Relaxed structures: GeSi3O8

In GeSi3O8, one Si atom in 6 (site 2 of 2) was replaced by Al, Ag or Sn. All runs used one cell of 24 atoms, in which the atoms and the lattice relaxed.

GeSi3O8 (C2), relaxed in PBEsol (GPAW):
{"group": "C2", "cell": {"a": 7.085, "b": 7.075, "c": 6.976, "beta": 90.28}, "sites": [["Ge", "2b", 0, 0.6914, 0.5], ["O", "4c", 0.0465, 0.8241, 0.2924], ["O", "4c", 0.0645, 0.1831, 0.1834], ["O", "4c", 0.173, 0.4466, 0.9317], ["O", "4c", 0.194, 0.5446, 0.5535], ["Si", "2a", 0, 0.311, 0], ["Si", "4c", 0.1902, 0.0004, 0.2474]]}

Al substituting for Si (site 2 of 2) in GeSi3O8 (C2), 1 in 6, spin-polarized, relaxed in PBEsol (GPAW):
{"group": "C2", "cell": {"a": 15.71, "b": 7.195, "c": 7.209, "beta": 116.99}, "sites": [["Al", "2b", 0, 0.8085, 0.5], ["Ge", "4c", 0.2499, 0.1926, 0.7516], ["O", "4c", 0.0313, 0.4424, 0.2039], ["O", "4c", 0.0386, 0.949, 0.7206], ["O", "4c", 0.0931, 0.1859, 0.0353], ["O", "4c", 0.0967, 0.6714, 0.5245], ["O", "4c", 0.1464, 0.3143, 0.5818], ["O", "4c", 0.1511, 0.8378, 0.1104], ["O", "4c", 0.22, 0.534, 0.3954], ["O", "4c", 0.2244, 0.0616, 0.9264], ["Si", "2a", 0, 0.3095, 0], ["Si", "4c", 0.1237, 0.4938, 0.4245], ["Si", "4c", 0.1257, 0.0083, 0.9411]]}

Ag substituting for Si (site 2 of 2) in GeSi3O8 (C2), 1 in 6, spin-polarized, relaxed in PBEsol (GPAW):
{"group": "C2", "cell": {"a": 16.221, "b": 7.69, "c": 6.142, "beta": 111.95}, "sites": [["Ag", "2b", 0, 0.2133, 0.5], ["Ge", "4c", 0.2309, 0.2875, 0.2453], ["O", "4c", 0.0445, 0.5774, 0.8639], ["O", "4c", 0.0764, 0.8292, 0.1833], ["O", "4c", 0.0891, 0.0303, 0.5544], ["O", "4c", 0.0897, 0.3908, 0.5484], ["O", "4c", 0.1389, 0.1507, 0.201], ["O", "4c", 0.167, 0.6876, 0.7108], ["O", "4c", 0.2051, 0.4191, 0.9962], ["O", "4c", 0.2377, 0.921, 0.5018], ["Si", "2a", 0, 0.7065, 0], ["Si", "4c", 0.1251, 0.5154, 0.7835], ["Si", "4c", 0.1333, 0.9811, 0.361]]}

Sn substituting for Si (site 2 of 2) in GeSi3O8 (C2), 1 in 6, relaxed in PBEsol (GPAW):
{"group": "C2", "cell": {"a": 15.87, "b": 7.136, "c": 7.166, "beta": 116.64}, "sites": [["Ge", "4c", 0.2493, 0.1886, 0.7511], ["O", "4c", 0.0272, 0.4524, 0.2054], ["O", "4c", 0.0375, 0.9659, 0.7381], ["O", "4c", 0.0944, 0.1948, 0.0512], ["O", "4c", 0.1114, 0.6643, 0.5433], ["O", "4c", 0.1451, 0.2953, 0.5674], ["O", "4c", 0.1551, 0.8429, 0.1247], ["O", "4c", 0.2176, 0.5149, 0.3776], ["O", "4c", 0.2243, 0.07, 0.936], ["Si", "2a", 0, 0.3185, 0], ["Si", "4c", 0.1256, 0.483, 0.4209], ["Si", "4c", 0.1283, 0.0169, 0.9573], ["Sn", "2b", 0, 0.8037, 0.5]]}
